Relaxed structures: VB3

Films of VB3 with (11-20) faces were cut to different thicknesses. Each has the bulk's composition, and bare surfaces. The in-plane lattice was held at the bulk's, and all atoms relaxed.

VB3 (R-3m), relaxed in r2SCAN+D3(BJ):
{"group": "R-3m", "cell": {"a": 2.921, "c": 24.866}, "sites": [["B", "6c", 0, 0, 0.1462], ["B", "6c", 0, 0, 0.2151], ["B", "6c", 0, 0, 0.334], ["V", "6c", 0, 0, 0.0602]]}

The (11-20) surface of VB3 (R-3m), 4.4 Å film, relaxed in r2SCAN:
24
Lattice="8.4877 -0.0018 0 -1.0134 4.9803 0 0 0 15.9224" pbc="T T F"
B 8.296 0.834 6.453
B -0.822 4.144 6.453
B 2.728 1.5 6.635
B 4.334 1.84 6.625
V 6.539 2.228 6.606
V 0.936 2.75 6.606
B 3.141 3.139 6.625
B 4.746 3.479 6.635
V 1.432 0.3 7.961
B 3.582 0.683 7.961
B 5.287 1.049 7.961
B -0.322 1.646 7.961
B 7.796 3.333 7.961
B 2.187 3.929 7.961
B 3.892 4.295 7.961
V 6.042 4.678 7.961
B 2.728 1.5 9.287
B 4.334 1.84 9.298
V 6.539 2.228 9.317
V 0.936 2.75 9.317
B 3.141 3.139 9.298
B 4.746 3.479 9.287
B 8.296 0.834 9.469
B -0.822 4.144 9.469

The (11-20) surface of VB3 (R-3m), 4.4 Å film, relaxed in PBEsol:
24
Lattice="8.4613 -0.0002 0 -1.0093 4.9602 0 0 0 15.9224" pbc="T T F"
B 8.274 0.836 6.459
B -0.822 4.124 6.459
B 2.709 1.491 6.645
B 4.323 1.83 6.638
V 6.522 2.22 6.61
V 0.93 2.74 6.61
B 3.129 3.13 6.638
B 4.743 3.469 6.645
V 1.42 0.298 7.961
B 3.574 0.683 7.961
B 5.279 1.046 7.961
B -0.323 1.639 7.961
B 7.775 3.321 7.961
B 2.173 3.914 7.961
B 3.878 4.277 7.961
V 6.032 4.662 7.961
B 2.709 1.491 9.277
B 4.323 1.83 9.284
V 6.522 2.22 9.312
V 0.93 2.74 9.312
B 3.129 3.13 9.284
B 4.743 3.469 9.277
B 8.274 0.836 9.464
B -0.822 4.124 9.464

The (11-20) surface of VB3 (R-3m), 4.4 Å film, relaxed in r2SCAN+D3(BJ):
24
Lattice="8.459 0.0002 0 -1.0088 4.9578 0 0 0 15.9224" pbc="T T F"
B 8.27 0.834 6.451
B -0.82 4.124 6.451
B 2.718 1.489 6.631
B 4.321 1.831 6.621
V 6.517 2.216 6.602
V 0.933 2.742 6.602
B 3.129 3.127 6.621
B 4.732 3.469 6.631
V 1.428 0.299 7.961
B 3.569 0.682 7.961
B 5.27 1.049 7.961
B -0.318 1.639 7.961
B 7.768 3.319 7.961
B 2.181 3.909 7.961
B 3.881 4.276 7.961
V 6.022 4.659 7.961
B 2.718 1.489 9.292
B 4.321 1.831 9.301
V 6.517 2.216 9.32
V 0.933 2.742 9.32
B 3.129 3.127 9.301
B 4.732 3.469 9.292
B 8.27 0.834 9.471
B -0.82 4.124 9.471

The (11-20) surface of VB3 (R-3m), 5.8 Å film, relaxed in r2SCAN:
32
Lattice="8.4877 -0.0018 0 -1.0134 4.9803 0 0 0 17.3836" pbc="T T F"
B 8.285 0.833 6.434
B -0.81 4.145 6.434
B 2.72 1.506 6.627
B 4.335 1.833 6.623
V 6.542 2.221 6.596
V 0.932 2.758 6.596
B 3.14 3.146 6.623
B 4.755 3.473 6.627
V 1.446 0.299 7.911
B 3.583 0.702 7.946
B 5.271 1.055 7.928
B -0.32 1.654 7.946
B 7.794 3.324 7.946
B 2.204 3.923 7.928
B 3.891 4.277 7.946
V 6.028 4.68 7.911
B 8.301 0.834 9.437
B 4.398 1.787 9.437
B 3.076 3.192 9.437
B -0.827 4.144 9.437
B 2.71 1.433 9.455
V 6.535 2.19 9.472
V 0.939 2.789 9.472
B 4.764 3.545 9.455
V 1.439 0.268 10.788
B 3.646 0.656 10.76
B 5.261 0.983 10.757
B 2.213 3.996 10.757
B 3.828 4.323 10.76
V 6.035 4.711 10.788
B -0.304 1.655 10.949
B 7.778 3.324 10.949

The (11-20) surface of VB3 (R-3m), 5.8 Å film, relaxed in PBEsol:
32
Lattice="8.4613 -0.0002 0 -1.0093 4.9602 0 0 0 17.3836" pbc="T T F"
B 8.265 0.835 6.442
B -0.813 4.125 6.442
B 2.702 1.496 6.642
B 4.325 1.826 6.642
V 6.525 2.214 6.604
V 0.927 2.746 6.604
B 3.127 3.134 6.642
B 4.75 3.464 6.642
V 1.435 0.295 7.919
B 5.263 1.053 7.94
B -0.322 1.646 7.948
B 7.774 3.314 7.948
B 2.189 3.907 7.94
V 6.017 4.665 7.919
B 3.573 0.701 7.956
B 3.879 4.259 7.956
B 8.279 0.834 9.436
B 2.693 1.427 9.444
B 4.384 1.779 9.428
B 3.068 3.181 9.428
B 4.759 3.533 9.444
B -0.827 4.126 9.436
V 6.521 2.185 9.464
V 0.931 2.775 9.464
B 3.632 0.653 10.742
B 5.255 0.984 10.741
B 2.197 3.976 10.741
B 3.82 4.307 10.742
V 1.432 0.266 10.779
V 6.02 4.694 10.779
B -0.309 1.645 10.942
B 7.761 3.315 10.942

The (11-20) surface of VB3 (R-3m), 5.8 Å film, relaxed in r2SCAN+D3(BJ):
32
Lattice="8.459 0.0002 0 -1.0088 4.9578 0 0 0 17.3836" pbc="T T F"
B 8.258 0.832 6.433
B -0.808 4.126 6.433
B 2.711 1.494 6.624
B 4.323 1.823 6.619
V 6.52 2.209 6.594
V 0.93 2.749 6.594
B 3.127 3.135 6.619
B 4.739 3.464 6.624
V 1.441 0.297 7.914
B 3.571 0.7 7.949
B 5.254 1.055 7.931
B -0.317 1.646 7.946
B 7.767 3.312 7.946
B 2.197 3.903 7.931
B 3.879 4.258 7.949
V 6.009 4.661 7.914
B 8.272 0.833 9.438
B 4.383 1.779 9.434
B 3.067 3.179 9.434
B -0.822 4.125 9.438
B 2.701 1.424 9.453
V 6.513 2.182 9.47
V 0.937 2.776 9.47
B 4.749 3.534 9.453
V 1.434 0.27 10.79
B 3.632 0.656 10.765
B 5.243 0.985 10.76
B 2.207 3.973 10.76
B 3.818 4.302 10.765
V 6.016 4.688 10.79
B -0.303 1.647 10.951
B 7.754 3.311 10.951

The (11-20) surface of VB3 (R-3m), 7.3 Å film, relaxed in r2SCAN:
40
Lattice="8.4877 -0.0018 0 -1.0134 4.9803 0 0 0 18.8447" pbc="T T F"
B 8.292 0.832 6.433
B -0.817 4.147 6.433
B 2.725 1.497 6.633
B 4.336 1.836 6.616
V 6.533 2.216 6.595
V 0.941 2.762 6.595
B 3.139 3.142 6.616
B 4.749 3.482 6.633
V 1.45 0.299 7.922
B 5.278 1.054 7.928
B -0.313 1.659 7.936
B 7.788 3.32 7.936
B 2.197 3.925 7.928
V 6.024 4.68 7.922
B 3.579 0.7 7.961
B 3.895 4.279 7.961
B 8.308 0.83 9.422
B 2.734 1.41 9.422
B 4.406 1.776 9.422
V 6.516 2.192 9.422
V 0.958 2.786 9.422
B 3.069 3.203 9.422
B 4.74 3.569 9.422
B -0.834 4.149 9.422
V 1.45 0.299 10.922
B 3.579 0.7 10.883
B 5.278 1.054 10.916
B -0.313 1.659 10.908
B 7.788 3.32 10.908
B 2.197 3.925 10.916
B 3.895 4.279 10.883
V 6.024 4.68 10.922
B 2.725 1.497 12.212
B 4.336 1.836 12.229
V 6.533 2.216 12.25
V 0.941 2.762 12.25
B 3.139 3.142 12.229
B 4.749 3.482 12.212
B 8.292 0.832 12.411
B -0.817 4.147 12.411

The (11-20) surface of VB3 (R-3m), 7.3 Å film, relaxed in PBEsol:
40
Lattice="8.4613 -0.0002 0 -1.0093 4.9602 0 0 0 18.8447" pbc="T T F"
B 8.271 0.833 6.444
B -0.819 4.127 6.444
B 4.324 1.83 6.639
V 6.517 2.212 6.607
V 0.935 2.748 6.607
B 3.128 3.13 6.639
B 2.706 1.488 6.651
B 4.747 3.472 6.651
V 1.439 0.296 7.935
B 5.269 1.052 7.941
B -0.317 1.651 7.941
B 7.769 3.309 7.941
B 2.183 3.908 7.941
V 6.013 4.664 7.935
B 3.568 0.699 7.973
B 3.884 4.261 7.973
B 8.286 0.83 9.422
B 2.715 1.405 9.422
B 4.391 1.768 9.422
V 6.503 2.187 9.422
V 0.949 2.773 9.422
B 3.061 3.192 9.422
B 4.737 3.555 9.422
B -0.834 4.13 9.422
V 1.439 0.296 10.91
B 3.568 0.699 10.872
B 5.269 1.052 10.903
B -0.317 1.651 10.904
B 7.769 3.309 10.904
B 2.183 3.908 10.903
B 3.884 4.261 10.872
V 6.013 4.664 10.91
B 2.706 1.488 12.193
B 4.324 1.83 12.206
V 6.517 2.212 12.238
V 0.935 2.748 12.238
B 3.128 3.13 12.206
B 4.747 3.472 12.193
B 8.271 0.833 12.401
B -0.819 4.127 12.401

The (11-20) surface of VB3 (R-3m), 7.3 Å film, relaxed in r2SCAN+D3(BJ):
40
Lattice="8.459 0.0002 0 -1.0088 4.9578 0 0 0 18.8447" pbc="T T F"
B 8.265 0.831 6.434
B -0.815 4.127 6.434
B 2.716 1.486 6.633
B 4.323 1.826 6.616
V 6.511 2.205 6.596
V 0.939 2.753 6.596
B 3.127 3.132 6.616
B 4.734 3.472 6.633
V 1.445 0.297 7.927
B 5.261 1.053 7.933
B -0.311 1.65 7.937
B 7.761 3.307 7.937
B 2.19 3.905 7.933
V 6.005 4.661 7.927
B 3.568 0.699 7.966
B 3.883 4.259 7.966
B 8.28 0.829 9.422
B 2.723 1.403 9.422
B 4.39 1.768 9.422
V 6.495 2.184 9.422
V 0.955 2.774 9.422
B 3.06 3.19 9.422
B 4.727 3.555 9.422
B -0.83 4.129 9.422
V 1.445 0.297 10.917
B 3.568 0.699 10.878
B 5.261 1.053 10.912
B -0.311 1.65 10.907
B 7.761 3.307 10.907
B 2.19 3.905 10.912
B 3.883 4.259 10.878
V 6.005 4.661 10.917
B 2.716 1.486 12.212
B 4.323 1.826 12.229
V 6.511 2.205 12.249
V 0.939 2.753 12.249
B 3.127 3.132 12.229
B 4.734 3.472 12.212
B 8.265 0.831 12.411
B -0.815 4.127 12.411
